Relaxed structures: FeZn

In FeZn, every Fe atom was replaced by Cr, Mn, Co or Ru. Each began in the structure of FeZn, and the atoms and the lattice relaxed within its symmetry.

FeZn (P4/mmm), spin-polarized, relaxed in PBEsol (GPAW):
{"group": "P4/mmm", "cell": {"a": 2.531, "c": 3.778}, "sites": [["Fe", "1a", 0, 0, 0], ["Zn", "1d", 0.5, 0.5, 0.5]]}

FeZn (P4/mmm), spin-polarized, relaxed in vdW-DF-cx (VASP):
{"group": "P4/mmm", "cell": {"a": 2.533, "c": 3.788}, "sites": [["Fe", "1a", 0, 0, 0], ["Zn", "1d", 0.5, 0.5, 0.5]]}

FeZn (P4/mmm), spin-polarized, relaxed in MS-PBEl (VASP):
{"group": "P4/mmm", "cell": {"a": 2.541, "c": 3.836}, "sites": [["Fe", "1a", 0, 0, 0], ["Zn", "1d", 0.5, 0.5, 0.5]]}

CrZn (P4/mmm), not the ground state, relaxed in PBEsol (GPAW) (doubtful):
{"group": "P4/mmm", "cell": {"a": 2.446, "c": 4.05}, "sites": [["Cr", "1a", 0, 0, 0], ["Zn", "1d", 0.5, 0.5, 0.5]]}

CrZn (P4/mmm), not the ground state, relaxed in vdW-DF-cx (VASP) (doubtful):
{"group": "P4/mmm", "cell": {"a": 2.446, "c": 4.067}, "sites": [["Cr", "1a", 0, 0, 0], ["Zn", "1d", 0.5, 0.5, 0.5]]}

CrZn (P4/mmm), not the ground state, relaxed in r2SCAN (VASP) (doubtful):
{"group": "P4/mmm", "cell": {"a": 2.454, "c": 4.073}, "sites": [["Cr", "1a", 0, 0, 0], ["Zn", "1d", 0.5, 0.5, 0.5]]}

CrZn (P4/mmm), not the ground state, relaxed in MS-PBEl (VASP) (doubtful):
{"group": "P4/mmm", "cell": {"a": 2.462, "c": 4.058}, "sites": [["Cr", "1a", 0, 0, 0], ["Zn", "1d", 0.5, 0.5, 0.5]]}

MnZn (P4/mmm), spin-polarized, relaxed in PBEsol (GPAW):
{"group": "P4/mmm", "cell": {"a": 2.69, "c": 3.526}, "sites": [["Mn", "1a", 0, 0, 0], ["Zn", "1d", 0.5, 0.5, 0.5]]}

MnZn (P4/mmm), spin-polarized, relaxed in vdW-DF-cx (VASP):
{"group": "P4/mmm", "cell": {"a": 2.695, "c": 3.539}, "sites": [["Mn", "1a", 0, 0, 0], ["Zn", "1d", 0.5, 0.5, 0.5]]}

MnZn (P4/mmm), spin-polarized, relaxed in r2SCAN (VASP) (doubtful):
{"group": "P4/mmm", "cell": {"a": 2.804, "c": 3.658}, "sites": [["Mn", "1a", 0, 0, 0], ["Zn", "1d", 0.5, 0.5, 0.5]]}

MnZn (P4/mmm), spin-polarized, relaxed in MS-PBEl (VASP):
{"group": "P4/mmm", "cell": {"a": 2.751, "c": 3.574}, "sites": [["Mn", "1a", 0, 0, 0], ["Zn", "1d", 0.5, 0.5, 0.5]]}

CoZn (P4/mmm), spin-polarized, relaxed in PBEsol (GPAW):
{"group": "P4/mmm", "cell": {"a": 2.546, "c": 3.579}, "sites": [["Co", "1a", 0, 0, 0], ["Zn", "1d", 0.5, 0.5, 0.5]]}

CoZn (P4/mmm), spin-polarized, relaxed in vdW-DF-cx (VASP):
{"group": "P4/mmm", "cell": {"a": 2.558, "c": 3.56}, "sites": [["Co", "1a", 0, 0, 0], ["Zn", "1d", 0.5, 0.5, 0.5]]}

CoZn (P4/mmm), spin-polarized, relaxed in r2SCAN (VASP) (doubtful: it relaxed to a cell whose proportions differ from the given one's by over 8%):
{"group": "P4/mmm", "cell": {"a": 2.512, "c": 3.841}, "sites": [["Co", "1a", 0, 0, 0], ["Zn", "1d", 0.5, 0.5, 0.5]]}

CoZn (P4/mmm), spin-polarized, relaxed in MS-PBEl (VASP) (doubtful: it relaxed to a cell whose proportions differ from the given one's by over 8%):
{"group": "P4/mmm", "cell": {"a": 2.508, "c": 3.832}, "sites": [["Co", "1a", 0, 0, 0], ["Zn", "1d", 0.5, 0.5, 0.5]]}

RuZn (started in Pm-3m), spin-polarized, unstable to distortion according to a learned potential, relaxed in vdW-DF-cx (VASP):
{"group": "P4/mmm", "cell": {"a": 2.986, "c": 2.99}, "sites": [["Ru", "1a", 0, 0, 0], ["Zn", "1d", 0.5, 0.5, 0.5]]}

RuZn (started in Pm-3m), spin-polarized, unstable to distortion according to a learned potential, relaxed in r2SCAN (VASP):
{"group": "P4/mmm", "cell": {"a": 3.006, "c": 3.004}, "sites": [["Ru", "1a", 0, 0, 0], ["Zn", "1d", 0.5, 0.5, 0.5]]}

RuZn (started in Pm-3m), spin-polarized, unstable to distortion according to a learned potential, relaxed in MS-PBEl (VASP):
{"group": "P4/mmm", "cell": {"a": 2.997, "c": 2.995}, "sites": [["Ru", "1a", 0, 0, 0], ["Zn", "1d", 0.5, 0.5, 0.5]]}

RuZn (P4/mmm), held on the lattice of FeZn, relaxed in PBEsol (GPAW):
{"group": "P4/mmm", "cell": {"a": 2.531, "c": 3.778}, "sites": [["Ru", "1a", 0, 0, 0], ["Zn", "1d", 0.5, 0.5, 0.5]]}

RuZn (P4/mmm), held on the lattice of FeZn, relaxed in vdW-DF-cx (VASP):
{"group": "P4/mmm", "cell": {"a": 2.533, "c": 3.788}, "sites": [["Ru", "1a", 0, 0, 0], ["Zn", "1d", 0.5, 0.5, 0.5]]}

RuZn (P4/mmm), held on the lattice of FeZn, relaxed in r2SCAN (VASP):
{"group": "P4/mmm", "cell": {"a": 2.538, "c": 3.898}, "sites": [["Ru", "1a", 0, 0, 0], ["Zn", "1d", 0.5, 0.5, 0.5]]}

RuZn (P4/mmm), held on the lattice of FeZn, relaxed in MS-PBEl (VASP):
{"group": "P4/mmm", "cell": {"a": 2.54, "c": 3.833}, "sites": [["Ru", "1a", 0, 0, 0], ["Zn", "1d", 0.5, 0.5, 0.5]]}
